Crystal record: Co9HgTlPb (I4mm)

The starting structure is that of Pd9Tl2Pb (I4mm), with Pd replaced by Co, and the Tl on one of its sites replaced by Hg.

VASP relaxed the atoms and the lattice in PBE, with PBE PAW potentials (Co, Hg, Tl_d, Pb_d), a 520 eV cutoff, Gaussian smearing of 0.1 eV and 7×7×7 k-points along the computed cell's own vectors. The spins are collinear and spin–orbit coupling is left out, so no moment has an orbital part. An atom's moment is the part within a sphere round it, so the atoms' moments needn't add up to the cell's. In a test, such moments on V to Ni lay typically 0.2 to 0.4 μB from measured ordered moments. In a test, a search of spin orders like the one below ended with antiparallel spins for three in four known antiferromagnets, and with parallel ones for seven in eight ferromagnets.

Computing times, on virtual CPUs of a shared Intel Xeon server
Method | k-points | Work | Runs | Total CPU time
PBE (VASP) | 7×7×7 | 1 cell of 12 atoms, relaxed | 9 | 14 h
A total includes any relaxation, mostly from another method's geometry, and further runs for band edges, spin states, other properties or references, whose cells and meshes can differ.

A machine-learned potential finds that the relaxed structure, once disturbed, distorts and gains about 34 meV per atom or more. The PBE formation energy is against the pure elements, each relaxed by the same method, and has no fitted corrections. In a test on known compounds, such values lay typically 0.05 eV per atom from measured enthalpies, and over 0.18 in one case of ten.

Property | Method and value
Net spin moment of the 12-atom cell | PBE gives 12.87 μB
Formation energy | PBE gives 0.465 eV/atom
Volume | PBE gives 13.66 Å³ per atom

In PBE the state given has parallel spins, and no gap or one of under 0.1 eV. Its spins started with sizes of 2.5 μB on Co. The crystal was first relaxed from a start with parallel spins, and two other patterns of signs were then tried at that geometry. The first state is the one given. The nearest other had antiparallel spins that cancel, and lay 15 meV per atom of Co above it. An order that wasn't tried may lie lower. The relaxation kept the symmetry of the atoms and their starting spins. Any distortions of under 0.02 Å were then averaged out.

As the formation energy is positive, the crystal is unstable against its elements in this method.

The crystal is tetragonal (I4mm). Its 12-atom cell in extended XYZ format, in Å:
12
Lattice="0 -3.7864 0 -3.7864 0 0 1.8932 -1.8932 -11.4347" pbc="T T T"
Co -1.893 -3.786 -1.869
Co 0 -1.893 -1.869
Co 0 -1.893 -9.475
Co -1.893 -3.786 -9.475
Co -1.893 -1.893 -0.145
Co -1.893 -3.786 -5.757
Co 0 -1.893 -5.757
Co -1.893 -1.893 -3.86
Co 0 -3.786 -7.6
Hg -1.893 -1.893 -7.612
Tl -1.893 -1.893 -11.385
Pb 0 -3.786 -3.804

Spin moments in μB, in the same order of atoms:
PBE: 1.35 1.35 1.60 1.60 1.54 1.44 1.44 1.22 1.77 −0.02 −0.06 −0.07